Relaxed structures: Mg2Hg2STe3

In Mg2Hg2STe3, a fraction x of the Hg atoms was replaced by Zn. Every composition used one cell of 8 atoms with 2 of these sites, and the atoms and the lattice relaxed.

Mg2Hg2STe3 (Pmm2), relaxed in PBEsol (VASP):
{"group": "Pmm2", "cell": {"a": 4.49, "b": 9.034, "c": 6.147}, "sites": [["Hg", "1a", 0, 0, 0.9717], ["Hg", "1b", 0, 0.5, 0.0032], ["Mg", "2h", 0.5, 0.2234, 0.5202], ["S", "1c", 0.5, 0, 0.7437], ["Te", "1d", 0.5, 0.5, 0.7304], ["Te", "2g", 0, 0.2416, 0.2553]]}

Mg2Hg2STe3 (Pmm2), relaxed in PBEsol+U (Quantum ESPRESSO):
{"group": "Pmm2", "cell": {"a": 4.49, "b": 9.038, "c": 6.148}, "sites": [["Hg", "1a", 0, 0, 0.9694], ["Hg", "1b", 0, 0.5, 0.0044], ["Mg", "2h", 0.5, 0.2236, 0.5202], ["S", "1c", 0.5, 0, 0.7436], ["Te", "1d", 0.5, 0.5, 0.7304], ["Te", "2g", 0, 0.241, 0.256]]}

Mg2Hg2STe3 (Pmm2), relaxed in LDA (SIESTA):
{"group": "Pmm2", "cell": {"a": 4.467, "b": 9.021, "c": 6.045}, "sites": [["Hg", "1a", 0, 0, 0.9668], ["Hg", "1b", 0, 0.5, 0.0048], ["Mg", "2h", 0.5, 0.2236, 0.5213], ["S", "1c", 0.5, 0, 0.7469], ["Te", "1d", 0.5, 0.5, 0.73], ["Te", "2g", 0, 0.2408, 0.2545]]}

Mg2ZnHgSTe3 (Pmm2), relaxed in PBEsol+U (Quantum ESPRESSO):
{"group": "Pmm2", "cell": {"a": 4.348, "b": 8.887, "c": 6.078}, "sites": [["Hg", "1b", 0, 0.5, 0.0132], ["Mg", "2h", 0.5, 0.2178, 0.5222], ["S", "1c", 0.5, 0, 0.7714], ["Te", "1d", 0.5, 0.5, 0.7218], ["Te", "2g", 0, 0.227, 0.2419], ["Zn", "1a", 0, 0, 0.9655]]}

Mg2ZnHgSTe3 (Pmm2), relaxed in LDA (SIESTA):
{"group": "Pmm2", "cell": {"a": 4.328, "b": 8.884, "c": 5.998}, "sites": [["Hg", "1b", 0, 0.5, 0.0106], ["Mg", "2h", 0.5, 0.217, 0.5231], ["S", "1c", 0.5, 0, 0.7752], ["Te", "1d", 0.5, 0.5, 0.7193], ["Te", "2g", 0, 0.2288, 0.241], ["Zn", "1a", 0, 0, 0.9668]]}

Mg2Zn2STe3 (Pmm2), relaxed in PBEsol (VASP):
{"group": "Pmm2", "cell": {"a": 4.257, "b": 8.645, "c": 6.062}, "sites": [["Mg", "2h", 0.5, 0.2244, 0.5201], ["S", "1c", 0.5, 0, 0.7665], ["Te", "1d", 0.5, 0.5, 0.7564], ["Te", "2g", 0, 0.2396, 0.2313], ["Zn", "1a", 0, 0, 0.9653], ["Zn", "1b", 0, 0.5, 0.009]]}

Mg2Zn2STe3 (Pmm2), relaxed in LDA (SIESTA):
{"group": "Pmm2", "cell": {"a": 4.249, "b": 8.647, "c": 6.002}, "sites": [["Mg", "2h", 0.5, 0.2248, 0.52], ["S", "1c", 0.5, 0, 0.7675], ["Te", "1d", 0.5, 0.5, 0.7547], ["Te", "2g", 0, 0.2394, 0.232], ["Zn", "1a", 0, 0, 0.9643], ["Zn", "1b", 0, 0.5, 0.0096]]}
